Ba2Ga4As3P (P21)

This crystal was modelled from BaGa2P2 (P21/c) by replacing 75% of the P by As in an ordered pattern.

We optimised the atoms and lattice with plane-wave PBE, keeping the symmetry. We then ran r2SCAN on the result. For comparison we relaxed it with the machine-learned potential MACE-MPA-0.

Computing times, on virtual CPUs of a shared Intel Xeon (Granite Rapids) server
Method | k-points | One run
PBE | 3×2×3 | 2.7 min on 1 CPU
r2SCAN | 3×2×3 | 2.6 min on 2 CPUs
MACE-MPA-0 | n/a | 1.3 s on 1 CPU
One run is the wall time to compute the 20-atom cell from scratch, at fixed geometry with those k-points, plus any analysis of its bands, orbitals and charges, which differs between methods.

The formation energy's elemental references include orthorhombic P. A review of the runs doubts the band gap, as the k-points may have missed a band edge, or a crossing of bands.

The crystal is monoclinic, P21 (No. 4), with a = 7.504 Å, b = 9.995 Å, c = 7.697 Å, β = 115.6°. Its sites are As 2a (0.217, 0.607, 0.280), 2a (0.266, 0.323, 0.704), 2a (0.266, 0.177, 0.204); P 2a (0.796, 0.392, 0.226); Ga 2a (0.051, 0.215, 0.381), 2a (0.054, 0.287, 0.883), 2a (0.060, 0.515, 0.487), 2a (0.934, 0.482, 0.015); Ba 2a (0.589, 0.395, 0.527), 2a (0.583, 0.108, 0.032).

Property | Method and value
Band gap (eV) | PBE gives 1.23, r2SCAN gives 1.54
Formation energy (eV/atom) | PBE gives −0.673, MACE-MPA-0 gives −0.656
Volume per atom (Å³) | PBE gives 26.03, MACE-MPA-0 gives 26.28
Harmonic-mean hole mass (m_e) | PBE gives 1.19, r2SCAN gives 1.16

In PBE the gap is indirect; the valence edge is mainly As p and Ga p.